Relaxed structures: HfZr2N3

The amount of C in HfZr2N3 was varied, by putting it in place of one N atom (next to 6 Zr) in cells of 24 and 12 atoms. In each cell the atoms and the lattice relaxed.

C substituting for N (next to 6 Zr) in HfZr2N3 (P-3m1), 8.33% C, relaxed in PBEsol (Quantum ESPRESSO):
{"group": "P-3m1", "cell": {"a": 6.43, "c": 7.868}, "sites": [["C", "1a", 0, 0, 0], ["Hf", "1b", 0, 0, 0.5], ["Hf", "3f", 0, 0.5, 0.5], ["N", "2d", "1/3", "2/3", 0.3421], ["N", "3e", 0, 0.5, 0], ["N", "6i", 0.1672, 0.3344, 0.6596], ["Zr", "2d", "1/3", "2/3", 0.8342], ["Zr", "6i", 0.1658, 0.3316, 0.1653]]}

C substituting for N (next to 6 Zr) in HfZr2N3 (P-3m1), 16.7% C, relaxed in PBEsol (Quantum ESPRESSO):
12
Lattice="3.2224 0 0 -1.6112 2.7907 0 0 0 15.7769" pbc="T T T"
C 0 0 0
Zr 0 1.86 1.31
N 1.611 0.93 2.73
Hf 0 0 3.985
N 0 1.86 5.225
Zr 1.611 0.93 6.588
N 0 0 7.888
Zr 0 1.86 9.189
N 1.611 0.93 10.552
Hf 0 0 11.792
N 0 1.86 13.047
Zr 1.611 0.93 14.467
